Relaxed structures: NbW

In NbW, every Nb atom was replaced by Mo or Ta. Each began in the structure of NbW, and the atoms and the lattice relaxed within its symmetry.

MoW (Pm-3m), held on the lattice of NbW, relaxed in PBE (VASP):
{"group": "Pm-3m", "cell": {"a": 3.239}, "sites": [["Mo", "1a", 0, 0, 0], ["W", "1b", 0.5, 0.5, 0.5]]}
